Computed properties of Hf2WRu (P4/mmm)

This crystal was derived from Hf2MoRu (P4/mmm) by replacing Mo by W.

Method
r2SCAN: meta-GGA DFT (our DFT code), gave the structure
PBEsol: plane-wave DFT (our DFT code), relaxed for itself

Computing times, on virtual CPUs of a shared AMD EPYC server
Method | k-points | One run
r2SCAN (our DFT code) | 11×11×6 | 35 s on 1 CPU
PBEsol (our DFT code) | 11×11×6 | 29 s on 1 CPU
OFR2 (VASP) | 11×11×6 | not given
rSCAN (VASP) | 11×11×6 | not given
HSE06 (our DFT code) | 9×9×5 | 40 s on 4 CPUs
HISS (our DFT code) | 9×9×5 | 42 s on 4 CPUs
PBEsol+DMFT (w2dynamics) | 16×16×8 | not given
One run is the wall time to compute the 4-atom cell from scratch, at fixed geometry with those k-points, plus any analysis of its bands, orbitals and charges, which differs between methods. DMFT's k-points and times are for primitive cells, which can have fewer atoms, and one run covers its bands and all the iterations of its loop.

The plasma energy is the unscreened one, from the bands' slopes on the Fermi surface, which was sampled on a fine grid of its own, and not on the k-mesh. It is not the plasmon's energy, which is shifted by transitions between bands. Among metals that have been measured, Drude fits to optical data mostly come within 10% of such values for simple and noble metals. They are up to about 40% lower for transition metals and their compounds, and lower still for strongly correlated ones. The mean over directions is a root mean square. Spin-orbit coupling can matter with Hf and W: in tests on metals with 5d elements, it lowered the plasma energy by 5% typically and 17% at most. The resistivity is only the part that phonons cause in a perfect, ordered crystal, by the Boltzmann equation with harmonic phonons and no thermal expansion. In tests, half of 74 compounds measured 1.1 to 2 times r2SCAN's value, or 1.2 to 2.1 times PBEsol's, in part from their defects. A quarter measured more, carbides often several times as much, and a few about a third less than was computed. Spin-orbit coupling is left out, and can matter with Hf or W: in tests with Ta, W, Re, Ir and Pt, leaving it out put the resistivity 4 to 36% low. The mean over directions is the inverse of the mean conductivity, and is near a polycrystal's value.

Structure
The crystal is tetragonal (P4/mmm). Its primitive cell in JSON:
{"lattice_angstrom": [[3.2487, 0.0, 0.0], [0.0, 3.2487, 0.0], [0.0, 0.0, 6.6586]], "species": ["W", "Ru", "Hf", "Hf"], "fractional": [[0.5, 0.5, 0.0], [0.5, 0.5, 0.5], [0.0, 0.0, 0.2574], [0.0, 0.0, 0.7426]]}

Stability
At 0 K, r2SCAN finds no imaginary vibration in a supercell of 128 atoms.

Properties
Method | Formation energy (eV/atom) | Volume per atom (Å³) | Resistivity from phonons at 300 K (mean over directions), in μΩ cm | Drude plasma energy (mean over directions), in eV
r2SCAN | −0.324 | 17.57 | 11.6 | 6.62
PBEsol | −0.296 | 17.20 | 9.6 | 6.73

It has no band gap in r2SCAN, and the states at the Fermi level are mainly W d and Hf d. It has none in HSE06 or HISS either. Dynamical mean-field theory (PBEsol+DMFT in w2dynamics; U = 4.7 eV and J = 0.62 eV on Ru d) describes the paramagnet at 600 K. Such results depend on U and J. The paramagnet is a Fermi liquid. It has a mass enhancement of 1.0 and no large unscreened d moment.